Orthorhombic Sr2Ni2Al from first principles

This crystal was built from Ca2Ni2Al (Immm) by replacing Ca by Sr.

Method
We optimised the atoms and lattice with plane-wave r2SCAN in VASP, keeping the symmetry. We then ran RPA@r2SCAN (VASP) on the result. For comparison we relaxed it with PBEsol (VASP) and the machine-learned potential MACE-MPA-0.

Computing times, on virtual CPUs of a shared Intel Xeon server
Method | k-points | One run
r2SCAN (VASP) | 11×11×11 | not given
PBEsol (VASP) | 11×11×11 | not given
RPA@r2SCAN (VASP) | n/a | not given
MACE-MPA-0 | n/a | under 1 s on 1 CPU
PBEsol+DMFT (w2dynamics) | 8×8×8 | 6.1 min on 8 CPUs
One run is the wall time to compute the 5-atom cell from scratch, at fixed geometry with those k-points, plus any analysis of its bands, orbitals and charges, which differs between methods. The RPA's time for a cell covers about twenty starts of its program, on the primitive cell and several k-meshes, which count as one run. DMFT's k-points and times are for primitive cells, which can have fewer atoms, and one run covers its bands and all the iterations of its loop.

The properties listed below are for a state with no moment on Ni. The RPA's numerical error is about 5 meV per atom in a crystal with a clear gap and 15 in one without, or at times three times that, so it doesn't resolve smaller differences. Its formation energies count from magnetic elements whose own energies can be 0.1 to 0.2 eV per atom off. The density of states is a broadened average over interpolated bands, and can be 20% or more from the value at the Fermi level itself.

Properties
Method | Formation energy (eV/atom) | Volume per atom (Å³) | Bulk modulus (GPa) | Density of states at E_F (states/eV per atom)
r2SCAN | −0.166 | 23.39 | n/a | 0.47
PBEsol | −0.166 | 22.35 | n/a | 0.54
RPA@r2SCAN | −0.187 | n/a | n/a | n/a
MACE-MPA-0 | −0.193 | 23.41 | 32 | n/a

It has no band gap in r2SCAN. Dynamical mean-field theory (PBEsol+DMFT in w2dynamics; U = 8.5 eV and J = 0.93 eV on Ni d) describes the paramagnet at 600 K. Such results depend on U and J. The paramagnet is a Fermi liquid. It has a mass enhancement of 1.2 and no large unscreened d moment.

Stability
At 0 K, MACE-MPA-0 finds no imaginary vibration in a supercell of 40 atoms.

Structure
data_Sr2Ni2Al
_symmetry_space_group_name_H-M 'Immm'
_symmetry_Int_Tables_number 71
_cell_length_a 4.152
_cell_length_b 5.915
_cell_length_c 9.527
_cell_angle_alpha 90
_cell_angle_beta 90
_cell_angle_gamma 90
loop_
_atom_site_label
_atom_site_fract_x
_atom_site_fract_y
_atom_site_fract_z
Al1 0.5 0 0
Sr1 0 0 0.3126
Ni1 0 0.2046 0